Relaxed structures: CuSi2P3

Films of CuSi2P3 with (11-20) faces were cut to different thicknesses. Each has the bulk's composition, and bare surfaces. Indices refer to the conventional cell of the ordered crystal (P3m1). The in-plane lattice was held at the bulk's, and all atoms relaxed.

CuSi2P3 (P3m1), relaxed in PBE (VASP):
{"group": "P3m1", "cell": {"a": 3.742, "c": 9.068}, "sites": [["Cu", "1b", "1/3", "2/3", 0.7351], ["P", "1a", 0, 0, 0.6719], ["P", "1b", "1/3", "2/3", 0.9923], ["P", "1c", "2/3", "1/3", 0.335], ["Si", "1a", 0, 0, 0.4322], ["Si", "1c", "2/3", "1/3", 0.0834]]}

The (11-20) surface of CuSi2P3 (P3m1), 3.8 Å film, relaxed in PBE (VASP):
12
Lattice="9.0674 0 0 0 6.4811 0 0 0 14.8764" pbc="T T F"
P 3.177 2.854 5.929
P 5.996 5.485 6.384
P 0.254 0.839 6.74
Si 4.834 3.609 7.066
Cu 2.606 1.067 7.231
Si 8.067 5.588 7.261
Si 8.067 2.348 7.616
Cu 2.606 4.308 7.646
Si 4.834 0.368 7.811
P 0.254 4.08 8.136
P 5.996 2.245 8.492
P 3.177 6.095 8.947

The (11-20) surface of CuSi2P3 (P3m1), 5.6 Å film, relaxed in PBE (VASP):
18
Lattice="9.0674 0 0 0 6.4811 0 0 0 16.7528" pbc="T T F"
P 3.065 3.139 6.15
P 8.943 1.055 6.344
P 6.049 5.389 6.429
Cu 2.063 1.281 6.919
Si 4.987 3.475 7.032
Si 8.179 5.629 7.208
Si 8.568 1.945 8.376
P 6.19 2.06 8.376
Cu 2.804 4.023 8.376
P 0.41 4.089 8.376
P 3.085 6.39 8.376
Si 5.31 6.37 8.376
Si 8.179 5.629 9.545
Si 4.987 3.475 9.72
Cu 2.063 1.281 9.834
P 6.049 5.389 10.324
P 8.943 1.055 10.409
P 3.065 3.139 10.603

The (11-20) surface of CuSi2P3 (P3m1), 7.5 Å film, relaxed in PBE (VASP):
24
Lattice="9.0674 0 0 0 6.4811 0 0 0 18.6292" pbc="T T F"
P 3.082 3.047 6.137
P 8.9 1.08 6.346
P 6.03 5.321 6.301
Cu 2.023 1.235 6.912
Si 4.905 3.538 7.157
Si 8.03 5.741 7.26
Cu 2.71 4.187 8.162
Si 5.329 6.381 8.205
Si 8.451 2.033 8.329
P 0.233 4.242 8.402
P 3.113 6.464 8.402
P 6.131 2.099 8.513
P 6.131 5.339 10.116
P 0.233 1.002 10.227
P 3.113 3.223 10.227
Si 8.451 5.273 10.3
Si 5.329 3.14 10.424
Cu 2.71 0.947 10.468
Si 8.03 2.5 11.37
Si 4.905 0.298 11.472
Cu 2.023 4.476 11.717
P 6.03 2.081 12.328
P 8.9 4.32 12.284
P 3.082 6.288 12.492
